Relaxed structures: SrPtSn2Ge

Superlattices of SrPtSn2Ge and SrPtSi2Ge were built with (001) interfaces. Each has n planes of Sn and then n of Si, and n was varied. Indices refer to the conventional cell of the ordered crystal (I4mm). Each stands free: its atoms and lattice relaxed, so the two kinds of layer share one in-plane lattice. The two pure crystals are given unstrained, in the same structure.

SrPtSn2Ge (I4mm), relaxed in HSEsol:
{"group": "I4mm", "cell": {"a": 4.658, "c": 10.779}, "sites": [["Ge", "2a", 0, 0, 0.4166], ["Pt", "2a", 0, 0, 0.6395], ["Sn", "4b", 0, 0.5, 0.2578], ["Sr", "2a", 0, 0, 0.0007]]}

SrPtSnSiGe (P4mm), 1 + 1 superlattice, relaxed in PBEsol:
{"group": "P4mm", "cell": {"a": 4.503, "c": 10.466}, "sites": [["Ge", "1a", 0, 0, 0.3883], ["Ge", "1b", 0.5, 0.5, 0.9293], ["Pt", "1a", 0, 0, 0.6215], ["Pt", "1b", 0.5, 0.5, 0.165], ["Si", "2c", 0, 0.5, 0.258], ["Sn", "2c", 0, 0.5, 0.7579], ["Sr", "1a", 0, 0, 0.0242], ["Sr", "1b", 0.5, 0.5, 0.4846]]}

SrPtSnSiGe (P4mm), 1 + 1 superlattice, relaxed in HSEsol:
{"group": "P4mm", "cell": {"a": 4.479, "c": 10.444}, "sites": [["Ge", "1a", 0, 0, 0.3903], ["Ge", "1b", 0.5, 0.5, 0.9283], ["Pt", "1a", 0, 0, 0.6232], ["Pt", "1b", 0.5, 0.5, 0.1641], ["Si", "2c", 0, 0.5, 0.2575], ["Sn", "2c", 0, 0.5, 0.7583], ["Sr", "1a", 0, 0, 0.0233], ["Sr", "1b", 0.5, 0.5, 0.4839]]}

SrPtSnSiGe (P4mm), 1 + 1 superlattice, relaxed in HSE06:
{"group": "P4mm", "cell": {"a": 4.517, "c": 10.547}, "sites": [["Ge", "1a", 0, 0, 0.3896], ["Ge", "1b", 0.5, 0.5, 0.9286], ["Pt", "1a", 0, 0, 0.6224], ["Pt", "1b", 0.5, 0.5, 0.1649], ["Si", "2c", 0, 0.5, 0.2575], ["Sn", "2c", 0, 0.5, 0.7579], ["Sr", "1a", 0, 0, 0.0247], ["Sr", "1b", 0.5, 0.5, 0.4836]]}

SrPtSnSiGe (P4mm), 2 + 2 superlattice, relaxed in r2SCAN:
{"group": "P4mm", "cell": {"a": 4.526, "c": 21.145}, "sites": [["Ge", "1a", 0, 0, 0.2027], ["Ge", "1a", 0, 0, 0.7054], ["Ge", "1b", 0.5, 0.5, 0.4361], ["Ge", "1b", 0.5, 0.5, 0.9736], ["Pt", "1a", 0, 0, 0.3241], ["Pt", "1a", 0, 0, 0.8197], ["Pt", "1b", 0.5, 0.5, 0.0916], ["Pt", "1b", 0.5, 0.5, 0.5521], ["Si", "2c", 0, 0.5, 0.1379], ["Si", "2c", 0, 0.5, 0.369], ["Sn", "2c", 0, 0.5, 0.62], ["Sn", "2c", 0, 0.5, 0.8882], ["Sr", "1a", 0, 0, 0.0221], ["Sr", "1a", 0, 0, 0.4831], ["Sr", "1b", 0.5, 0.5, 0.2514], ["Sr", "1b", 0.5, 0.5, 0.7526]]}

SrPtSnSiGe (P4mm), 2 + 2 superlattice, relaxed in PBEsol:
{"group": "P4mm", "cell": {"a": 4.496, "c": 21.013}, "sites": [["Ge", "1a", 0, 0, 0.203], ["Ge", "1a", 0, 0, 0.7053], ["Ge", "1b", 0.5, 0.5, 0.4354], ["Ge", "1b", 0.5, 0.5, 0.9742], ["Pt", "1a", 0, 0, 0.3234], ["Pt", "1a", 0, 0, 0.8196], ["Pt", "1b", 0.5, 0.5, 0.0917], ["Pt", "1b", 0.5, 0.5, 0.5514], ["Si", "2c", 0, 0.5, 0.1383], ["Si", "2c", 0, 0.5, 0.3688], ["Sn", "2c", 0, 0.5, 0.6199], ["Sn", "2c", 0, 0.5, 0.8886], ["Sr", "1a", 0, 0, 0.0224], ["Sr", "1a", 0, 0, 0.4829], ["Sr", "1b", 0.5, 0.5, 0.2514], ["Sr", "1b", 0.5, 0.5, 0.7527]]}

SrPtSnSiGe (P4mm), 2 + 2 superlattice, relaxed in HSEsol:
{"group": "P4mm", "cell": {"a": 4.471, "c": 20.977}, "sites": [["Ge", "1a", 0, 0, 0.2033], ["Ge", "1a", 0, 0, 0.7054], ["Ge", "1b", 0.5, 0.5, 0.4369], ["Ge", "1b", 0.5, 0.5, 0.9733], ["Pt", "1a", 0, 0, 0.3236], ["Pt", "1a", 0, 0, 0.8197], ["Pt", "1b", 0.5, 0.5, 0.0907], ["Pt", "1b", 0.5, 0.5, 0.5526], ["Si", "2c", 0, 0.5, 0.1377], ["Si", "2c", 0, 0.5, 0.369], ["Sn", "2c", 0, 0.5, 0.6205], ["Sn", "2c", 0, 0.5, 0.8883], ["Sr", "1a", 0, 0, 0.0217], ["Sr", "1a", 0, 0, 0.4831], ["Sr", "1b", 0.5, 0.5, 0.2508], ["Sr", "1b", 0.5, 0.5, 0.7526]]}

SrPtSnSiGe (P4mm), 2 + 2 superlattice, relaxed in HSE06:
{"group": "P4mm", "cell": {"a": 4.51, "c": 21.177}, "sites": [["Ge", "1a", 0, 0, 0.2031], ["Ge", "1a", 0, 0, 0.7053], ["Ge", "1b", 0.5, 0.5, 0.4364], ["Ge", "1b", 0.5, 0.5, 0.9736], ["Pt", "1a", 0, 0, 0.3238], ["Pt", "1a", 0, 0, 0.8196], ["Pt", "1b", 0.5, 0.5, 0.0913], ["Pt", "1b", 0.5, 0.5, 0.5521], ["Si", "2c", 0, 0.5, 0.1379], ["Si", "2c", 0, 0.5, 0.3687], ["Sn", "2c", 0, 0.5, 0.6201], ["Sn", "2c", 0, 0.5, 0.8884], ["Sr", "1a", 0, 0, 0.0227], ["Sr", "1a", 0, 0, 0.4826], ["Sr", "1b", 0.5, 0.5, 0.251], ["Sr", "1b", 0.5, 0.5, 0.7529]]}

SrPtSi2Ge (I4mm), relaxed in PBEsol:
{"group": "I4mm", "cell": {"a": 4.342, "c": 10.008}, "sites": [["Ge", "2a", 0, 0, 0.4022], ["Pt", "2a", 0, 0, 0.6534], ["Si", "4b", 0, 0.5, 0.2578], ["Sr", "2a", 0, 0, 0.0012]]}

SrPtSi2Ge (I4mm), relaxed in HSEsol:
{"group": "I4mm", "cell": {"a": 4.319, "c": 10.002}, "sites": [["Ge", "2a", 0, 0, 0.4031], ["Pt", "2a", 0, 0, 0.6534], ["Si", "4b", 0, 0.5, 0.2576], ["Sr", "2a", 0, 0, 0.0007]]}

SrPtSi2Ge (I4mm), relaxed in HSE06:
{"group": "I4mm", "cell": {"a": 4.353, "c": 10.082}, "sites": [["Ge", "2a", 0, 0, 0.4024], ["Pt", "2a", 0, 0, 0.654], ["Si", "4b", 0, 0.5, 0.2574], ["Sr", "2a", 0, 0, 0.0011]]}
